Sc4Nb3Se (Cmmm)

This crystal was built from Sc4Sb3Se (Cmmm) by replacing Sb by Nb.

We optimised the atoms and lattice with plane-wave r2SCAN in our DFT code, keeping the symmetry. For comparison we relaxed it with the hybrid HSE06 (our DFT code), PBEsol (our DFT code) and the machine-learned potential MACE-MPA-0.

Computing times, on virtual CPUs of a shared AMD EPYC server
Method | k-points | One run
r2SCAN (our DFT code) | 6×6×9 | 73 s on 1 CPU
PBEsol (our DFT code) | 6×6×9 | 42 s on 1 CPU
r2SCAN+SOC (our DFT code) | 6×6×9 | 89 s on 2 CPUs
OFR2 (VASP) | 6×6×9 | not given
HISS (our DFT code) | 5×5×7 | 77 s on 4 CPUs
HSE06 (our DFT code) | 5×5×7 | 59 s on 4 CPUs
MACE-MPA-0 | n/a | under 1 s on 1 CPU
One run is the wall time to compute the 8-atom cell from scratch, at fixed geometry with those k-points, plus any analysis of its bands, orbitals and charges, which differs between methods.

The cell's proportions changed by 60% as it relaxed. A machine-learned potential finds that this structure, once disturbed, distorts and gains at least 346 meV per atom. HSE06 tends to make a metal's bands too wide and its moments too large, so a GGA is often nearer to measurement. The density of states is a broadened average over interpolated bands, and can be 20% or more from the value at the Fermi level itself.

{"space_group": "Cmmm (No. 65)", "abc_angstrom": [9.815, 11.165, 3.081], "angles": [90, 90, 90], "sites": [["Sc", "4g", 0.2238, 0, 0], ["Sc", "4j", 0, 0.2316, 0.5], ["Se", "2d", 0, 0, 0.5], ["Nb", "2c", 0, 0.5, 0.5], ["Nb", "4e", 0.25, 0.25, 0]]}

Formation energy (eV/atom): r2SCAN gives 0.163, HSE06 gives 0.206, PBEsol gives 0.181, MACE-MPA-0 gives 0.174
Volume per atom (Å³): r2SCAN gives 21.10, HSE06 gives 21.04, PBEsol gives 20.29, MACE-MPA-0 gives 21.05
Density of states at E_F (states/eV per atom): r2SCAN gives 0.95, HSE06 gives 0.75, PBEsol gives 0.96
Highest phonon at Γ (cm⁻¹): r2SCAN gives 295, HSE06 gives 299, PBEsol gives 300, MACE-MPA-0 gives 245

It has no band gap in r2SCAN, and the states at the Fermi level are mainly Nb d and Sc d. It has none in HISS or HSE06 either.

At 0 K, r2SCAN finds it unstable, with imaginary vibration at the zone centre (down to 71i cm⁻¹). In r2SCAN it is unstable against its elements.